Relaxed structures: InAl4Sb5

In InAl4Sb5, one Al atom in 12 (site 3 of 4) was replaced by Ti, Cd or Sn. All runs used one cell of 30 atoms, in which the atoms and the lattice relaxed.

InAl4Sb5 (Cm), relaxed in PBEsol (VASP):
{"group": "Cm", "cell": {"a": 7.638, "b": 4.412, "c": 18.172, "beta": 98.04}, "sites": [["Al", "2a", 0.0007, 0, 0.0019], ["Al", "2a", 0.1016, 0.5, 0.8056], ["Al", "2a", 0.2984, 0.5, 0.395], ["Al", "2a", 0.3994, 0, 0.1984], ["In", "2a", 0.1997, 0, 0.5987], ["Sb", "2a", 0.0528, 0.5, 0.658], ["Sb", "2a", 0.1476, 0, 0.4425], ["Sb", "2a", 0.2488, 0.5, 0.2465], ["Sb", "2a", 0.3501, 0, 0.05], ["Sb", "2a", 0.4509, 0.5, 0.8534]]}

Ti substituting for Al (site 3 of 4) in InAl4Sb5 (Cm), 1 in 12, spin-polarized, relaxed in PBEsol (VASP):
30
Lattice="-0.0011 7.6556 -0.0012 6.6294 -3.8287 -0.0012 -2.2046 -1.2728 -17.997" pbc="T T T"
Sb 2.213 -1.274 -15.358
Sb 0.003 2.554 -15.358
Sb 4.421 2.553 -15.361
Al 4.422 -2.551 -14.504
Al 2.213 1.278 -14.503
Al 0.001 5.105 -14.504
Sb 4.425 -2.556 -11.845
Sb 2.224 1.284 -11.847
Sb -0.001 5.11 -11.845
In 0.015 0.009 -10.787
In 4.425 -0.006 -10.784
In 2.207 3.835 -10.784
Sb 0.005 0.003 -7.972
Sb 4.418 -0.003 -7.967
Sb 2.207 3.828 -7.967
Al 2.208 -1.277 -7.126
Al -0.002 2.551 -7.126
Ti 4.421 2.553 -7.099
Sb 2.21 -1.277 -4.442
Sb -0.001 2.552 -4.442
Sb 4.42 2.552 -4.401
Al 4.42 -2.539 -3.564
Al 2.198 1.269 -3.565
Al 0.011 5.097 -3.564
Sb 4.421 -2.549 -0.892
Sb 2.208 1.275 -0.893
Sb 0.003 5.103 -0.892
Al -0.001 0 -0.035
Al 4.42 0.002 -0.035
Al 2.212 3.827 -0.035

Cd substituting for Al (site 3 of 4) in InAl4Sb5 (Cm), 1 in 12, relaxed in PBEsol (VASP):
30
Lattice="-0.0026 7.6617 0.0162 6.634 -3.8331 0.0162 -2.2767 -1.3145 -18.0133" pbc="T T T"
Sb 2.148 -1.31 -15.352
Sb -0.06 2.515 -15.352
Sb 4.354 2.514 -15.357
Al 4.356 -2.601 -14.508
Al 2.147 1.239 -14.493
Al -0.075 5.073 -14.508
Sb 4.382 -2.607 -11.85
Sb 2.193 1.266 -11.835
Sb -0.067 5.098 -11.85
In -0.027 -0.015 -10.754
In 4.376 -0.065 -10.743
In 2.132 3.823 -10.743
Sb 4.401 -0.088 -7.963
Sb 0.048 0.028 -7.97
Sb 2.124 3.855 -7.963
Al 2.187 -1.296 -7.136
Al -0.029 2.542 -7.136
Cd 4.391 2.535 -7.101
Sb 2.206 -1.282 -4.438
Sb -0.007 2.552 -4.438
Sb 4.423 2.554 -4.319
Al 4.413 -2.559 -3.556
Al 2.203 1.272 -3.569
Al -0.009 5.101 -3.556
Sb 4.421 -2.541 -0.873
Sb 2.205 1.273 -0.881
Sb 0.01 5.099 -0.873
Al 4.418 0.006 -0.018
Al 2.214 3.824 -0.018
Al 6.621 3.823 -0.021

Sn substituting for Al (site 3 of 4) in InAl4Sb5 (Cm), 1 in 12, relaxed in PBEsol (VASP):
30
Lattice="0.0006 7.7241 0.0001 6.6896 -3.8615 0.0001 -2.2304 -1.2877 -17.9787" pbc="T T T"
Sb 4.458 2.574 -15.352
Sb 2.227 -1.287 -15.332
Sb -0.002 2.572 -15.332
Al 4.457 -2.582 -14.518
Al 2.234 1.29 -14.516
Al -0.007 5.151 -14.518
Sb 4.459 -2.588 -11.848
Sb 2.243 1.295 -11.846
Sb -0.012 5.155 -11.848
In 0.015 0.009 -10.826
In 4.46 -0.016 -10.821
In 2.216 3.871 -10.821
Sb 4.459 -0.168 -7.999
Sb 0.152 0.088 -8.004
Sb 2.084 3.946 -7.999
Sn 4.464 2.577 -7.153
Al 2.231 -1.288 -7.049
Al 0 2.576 -7.049
Sb 2.227 -1.288 -4.386
Sb -0.002 2.573 -4.386
Sb 4.46 2.575 -4.299
Al 4.457 -2.553 -3.538
Al 2.212 1.277 -3.54
Al 0.017 5.137 -3.538
Sb 4.459 -2.571 -0.866
Sb 2.233 1.289 -0.866
Sb 0.003 5.147 -0.866
Al 0 0 -0.047
Al 4.461 0.003 -0.032
Al 2.233 3.862 -0.032
